Relaxed structures: Ta2TiCN2

Superlattices of Ta2TiCN2 and Nb2TiCN2 were built with (010) interfaces. Each has n planes of Ta and then n of Nb, and n was varied. Indices refer to the conventional cell of the ordered crystal (Pm). On the hexagonal axes of the simpler crystal in which C and N aren't told apart, (010) is of the type {0001}. Each stands free: its atoms and lattice relaxed, so the two kinds of layer share one in-plane lattice. The two pure crystals are given unstrained, in the same structure.

TaNbTiCN2 (Pm), 1 + 1 superlattice, relaxed in PBEsol:
{"group": "Pm", "cell": {"a": 5.072, "b": 2.875, "c": 5.222, "beta": 119.02}, "sites": [["C", "1a", 0.5998, 0, 0.0014], ["N", "1a", 0.3978, 0, 0.3999], ["N", "1a", 0.9934, 0, 0.5986], ["Nb", "1a", 0.0115, 0, 0.0009], ["Ta", "1b", 0.3315, 0.5, 0.6649], ["Ti", "1b", 0.666, 0.5, 0.3343]]}

TaNbTiCN2 (P1), 2 + 2 superlattice, relaxed in PBEsol:
12
Lattice="2.4346 -4.4327 -0.0001 -5.22 0.0115 0.0001 0.0001 -0.0001 -5.767" pbc="T T T"
C 1.45 -2.652 -5.765
Ti -0.126 -2.951 -4.33
Nb -2.664 -1.462 -4.328
N -0.721 -4.392 -2.877
C 1.459 -2.665 -2.885
N -1.11 -1.751 -2.876
Ta 0.029 -0.066 -2.881
Ti -0.122 -2.948 -1.438
Ta -2.663 -1.461 -1.439
N -0.708 -4.391 -0.006
N -1.116 -1.762 -0.007
Nb 0.021 -0.051 -0.003

Nb2TiCN2 (Pm), relaxed in PBEsol:
{"group": "Pm", "cell": {"a": 5.081, "b": 2.873, "c": 5.224, "beta": 119.11}, "sites": [["C", "1a", 0.3985, 0, 0.9981], ["N", "1a", 0.0079, 0, 0.4001], ["N", "1a", 0.6024, 0, 0.6023], ["Nb", "1a", 0.9883, 0, 0.999], ["Nb", "1b", 0.6689, 0.5, 0.3353], ["Ti", "1b", 0.334, 0.5, 0.6651]]}
